Crystal record: TiIr4Al5 (P4/mmm)

The starting structure is a calculated one from the Alexandria database (agm006110971).

How was it computed?
The geometry is from r2SCAN (our DFT code, 500 eV cutoff) under symmetry constraints. Values from PBEsol (our DFT code) and the machine-learned potential MACE-MPA-0 follow a separate relaxation.

Computing times, on virtual CPUs of a shared AMD EPYC server
Method | k-points | One run
r2SCAN (our DFT code) | 10×10×2 | 33 s on 1 CPU
r2SCAN (VASP) | 10×10×2 | not given
PBEsol (our DFT code) | 10×10×2 | 20 s on 1 CPU
r2SCAN-L (VASP) | 10×10×2 | not given
r2SCAN+SOC (our DFT code) | 10×10×2 | 82 s on 1 CPU
mBEEF (VASP) | 10×10×2 | not given
HSE06 (our DFT code) | 10×10×2 | 47 s on 4 CPUs
MACE-MPA-0 | n/a | under 1 s on 1 CPU
One run is the wall time to compute the 10-atom cell from scratch, at fixed geometry with those k-points, plus any analysis of its bands, orbitals and charges, which differs between methods.

The density of states is a broadened average over interpolated bands, and can be 20% or more from the value at the Fermi level itself.

What does the calculation predict?
Property | Method and value
Formation energy (eV/atom) | r2SCAN gives −0.924, PBEsol gives −0.828, MACE-MPA-0 gives −0.839
Volume per atom (Å³) | r2SCAN gives 13.98, PBEsol gives 13.89, MACE-MPA-0 gives 14.14
Bulk modulus (GPa) | PBEsol gives 200, MACE-MPA-0 gives 210
Density of states at E_F (states/eV per atom) | r2SCAN gives 0.26, PBEsol gives 0.28
Shear modulus (GPa) | PBEsol gives 112, MACE-MPA-0 gives 93
Debye temperature from elasticity (K) | PBEsol gives 432, MACE-MPA-0 gives 398
Highest phonon at Γ (cm⁻¹) | PBEsol gives 446, MACE-MPA-0 gives 383

It has no band gap in r2SCAN, and the states at the Fermi level are mainly Ti d and Ir d. It has none in HSE06 either.

What is known of its stability?
At 0 K, PBEsol finds no imaginary vibration at the zone centre.

Where are the atoms?
The crystal is tetragonal (P4/mmm). Its primitive cell in POSCAR format:
TiIr4Al5
1.0
2.9499 0 0
0 2.9499 0
0 0 16.0669
Al Ti Ir
5 1 4
Direct
0.5 0.5 0.5
0.5 0.5 0.1186
0.5 0.5 0.8814
0.5 0.5 0.309
0.5 0.5 0.691
0 0 0
0 0 0.2149
0 0 0.7851
0 0 0.4055
0 0 0.5945